Relaxed structures: AlCu

In AlCu, every Cu atom was replaced by Rh or Ag. Each began in the structure of AlCu, and the atoms and the lattice relaxed within its symmetry.

AlCu (P3m1), relaxed in PBE (VASP):
{"group": "P3m1", "cell": {"a": 2.78, "c": 8.378}, "sites": [["Al", "1a", 0, 0, 0.5147], ["Al", "1b", "1/3", "2/3", 0.2358], ["Cu", "1a", 0, 0, 0.995], ["Cu", "1c", "2/3", "1/3", 0.7545]]}

AlAg (P3m1), relaxed in PBE (VASP):
{"group": "P3m1", "cell": {"a": 2.974, "c": 8.929}, "sites": [["Ag", "1a", 0, 0, 0.0099], ["Ag", "1c", "2/3", "1/3", 0.74], ["Al", "1a", 0, 0, 0.4979], ["Al", "1b", "1/3", "2/3", 0.2523]]}

AlAg (P3m1), held on the lattice of AlCu, relaxed in PBEsol (our DFT code):
{"group": "P3m1", "cell": {"a": 2.744, "c": 8.267}, "sites": [["Ag", "1a", 0, 0, 0.0096], ["Ag", "1c", "2/3", "1/3", 0.7405], ["Al", "1a", 0, 0, 0.4975], ["Al", "1b", "1/3", "2/3", 0.2525]]}

AlAg (P3m1), held on the lattice of AlCu, relaxed in PBE (VASP):
{"group": "P3m1", "cell": {"a": 2.781, "c": 8.372}, "sites": [["Ag", "1a", 0, 0, 0.0102], ["Ag", "1c", "2/3", "1/3", 0.7399], ["Al", "1a", 0, 0, 0.4966], ["Al", "1b", "1/3", "2/3", 0.2534]]}
